Relaxed structures: MgAl2C2

In MgAl2C2, one Mg atom in 9 was replaced by Li, Cu or Ag. All runs used one cell of 45 atoms, in which the atoms and the lattice relaxed.

Li substituting for Mg in MgAl2C2 (P-3m1), 1 in 9, relaxed in r2SCAN (VASP):
{"group": "R-3m", "cell": {"a": 10.124, "c": 17.233}, "sites": [["Al", "18h", 0.1092, 0.2183, 0.1136], ["Al", "18h", 0.1093, 0.5547, 0.1172], ["Al", "18h", 0.1108, 0.2216, 0.784], ["C", "18h", 0.1081, 0.5541, 0.5763], ["C", "18h", 0.1106, 0.5553, 0.2432], ["C", "18h", 0.1107, 0.2214, 0.2436], ["Li", "3a", 0, 0, 0], ["Mg", "6c", 0, 0, 0.3335], ["Mg", "18f", 0, 0.3329, 0]]}

Li substituting for Mg in MgAl2C2 (P-3m1), 1 in 9, relaxed in PBE (VASP):
{"group": "R-3m", "cell": {"a": 10.186, "c": 17.363}, "sites": [["Al", "18h", 0.1092, 0.2183, 0.1133], ["Al", "18h", 0.1093, 0.5546, 0.117], ["Al", "18h", 0.1108, 0.2216, 0.7839], ["C", "18h", 0.1081, 0.5541, 0.5764], ["C", "18h", 0.1106, 0.5553, 0.2432], ["C", "18h", 0.1107, 0.2214, 0.2437], ["Li", "3a", 0, 0, 0], ["Mg", "6c", 0, 0, 0.3336], ["Mg", "18f", 0, 0.3331, 0]]}

Cu substituting for Mg in MgAl2C2 (P-3m1), 1 in 9, relaxed in r2SCAN (VASP):
45
Lattice="5.0572 -2.9332 5.7574 0 -5.8462 -5.7471 5.0572 2.9332 -5.7574" pbc="T T T"
Al 3.368 -3.911 -7.756
Al 6.737 -3.911 -7.756
Al 5.052 -1.023 -7.776
C 5.052 0.896 -7.351
C 1.673 -4.867 -7.295
C 5.052 -4.869 -7.274
C 8.432 -4.867 -7.295
C 3.364 -1.965 -7.296
C 6.741 -1.965 -7.296
Mg 1.702 -2.902 -5.746
Mg 5.052 -2.926 -5.736
Mg 8.402 -2.902 -5.746
Mg 3.376 -0.01 -5.748
Mg 6.729 -0.01 -5.748
C 3.356 -3.895 -4.19
C 6.748 -3.895 -4.19
C 5.052 -0.964 -4.189
Al 1.673 -4.917 -3.772
Al 8.431 -4.917 -3.772
Al 5.052 1.025 -3.802
Al 5.052 -4.863 -3.732
Al 3.349 -1.934 -3.713
Al 6.756 -1.934 -3.713
Al 5.052 -6.795 -2.015
Al 3.347 -3.9 -2.021
Al 6.758 -3.9 -2.021
Al 5.052 -0.953 -2.023
Al 1.627 -0.976 -1.936
Al 8.478 -0.976 -1.936
C 5.052 -4.855 -1.557
C 3.356 -1.942 -1.546
C 6.749 -1.942 -1.546
Cu 5.052 -8.242 -0.052
Mg 5.052 -2.953 -0.014
Mg 3.379 -0.028 0.013
Mg 6.726 -0.028 0.013
C 5.052 -6.843 1.569
C 3.382 -3.918 1.552
C 6.722 -3.918 1.552
C 1.731 -1.021 1.607
C 5.052 -0.977 1.565
C 8.374 -1.021 1.607
Al 5.052 -4.902 2.033
Al 3.394 -1.991 2.03
Al 6.711 -1.991 2.03

Cu substituting for Mg in MgAl2C2 (P-3m1), 1 in 9, relaxed in PBE (VASP):
45
Lattice="5.0886 -2.9542 5.807 0 -5.8801 -5.7924 5.0884 2.9542 -5.8068" pbc="T T T"
Al 3.387 -3.935 -7.816
Al 6.779 -3.935 -7.816
Al 5.083 -1.032 -7.841
C 1.679 -4.893 -7.353
C 8.488 -4.893 -7.353
C 3.383 -1.976 -7.353
C 6.783 -1.976 -7.352
C 5.083 0.899 -7.414
C 5.083 -4.895 -7.327
Mg 1.716 -2.915 -5.794
Mg 5.083 -2.941 -5.782
Mg 8.45 -2.915 -5.794
Mg 3.396 -0.013 -5.795
Mg 6.771 -0.013 -5.795
C 3.375 -3.917 -4.224
C 6.792 -3.917 -4.224
C 5.084 -0.969 -4.222
Al 1.684 -4.951 -3.81
Al 8.483 -4.951 -3.81
Al 5.084 -4.886 -3.767
Al 5.083 1.036 -3.844
Al 3.367 -1.942 -3.744
Al 6.8 -1.943 -3.744
Al 5.084 -6.828 -2.034
Al 3.365 -3.922 -2.035
Al 6.802 -3.922 -2.035
Al 5.084 -0.956 -2.037
Al 1.631 -0.979 -1.938
Al 8.536 -0.979 -1.938
C 5.084 -4.879 -1.57
C 3.375 -1.951 -1.557
C 6.792 -1.951 -1.557
Cu 5.083 -8.258 -0.054
Mg 5.084 -2.977 -0.016
Mg 3.404 -0.032 0.015
Mg 6.763 -0.032 0.015
C 5.084 -6.89 1.59
C 3.406 -3.947 1.562
C 6.761 -3.947 1.562
C 1.746 -1.033 1.624
C 5.084 -0.982 1.577
C 8.422 -1.034 1.625
Al 3.417 -2.01 2.046
Al 6.75 -2.01 2.046
Al 5.084 -4.937 2.051

Ag substituting for Mg in MgAl2C2 (P-3m1), 1 in 9, spin-polarized, relaxed in r2SCAN (VASP):
{"group": "R-3m", "cell": {"a": 10.134, "c": 17.404}, "sites": [["Ag", "3a", 0, 0, 0], ["Al", "18h", 0.1099, 0.2198, 0.7835], ["Al", "18h", 0.1102, 0.5551, 0.1171], ["Al", "18h", 0.1106, 0.2213, 0.1162], ["C", "18h", 0.1073, 0.5537, 0.573], ["C", "18h", 0.1107, 0.5554, 0.243], ["C", "18h", 0.1111, 0.5555, 0.9108], ["Mg", "6c", 0, 0, 0.3342], ["Mg", "18f", 0, 0.3352, 0]]}

Ag substituting for Mg in MgAl2C2 (P-3m1), 1 in 9, spin-polarized, relaxed in PBE (VASP):
{"group": "R-3m", "cell": {"a": 10.193, "c": 17.548}, "sites": [["Ag", "3a", 0, 0, 0], ["Al", "18h", 0.1098, 0.2195, 0.7833], ["Al", "18h", 0.1101, 0.5551, 0.117], ["Al", "18h", 0.1106, 0.2212, 0.1158], ["C", "18h", 0.1073, 0.5536, 0.5729], ["C", "18h", 0.1107, 0.5554, 0.243], ["C", "18h", 0.1111, 0.5555, 0.9111], ["Mg", "6c", 0, 0, 0.3343], ["Mg", "18f", 0, 0.3354, 0]]}
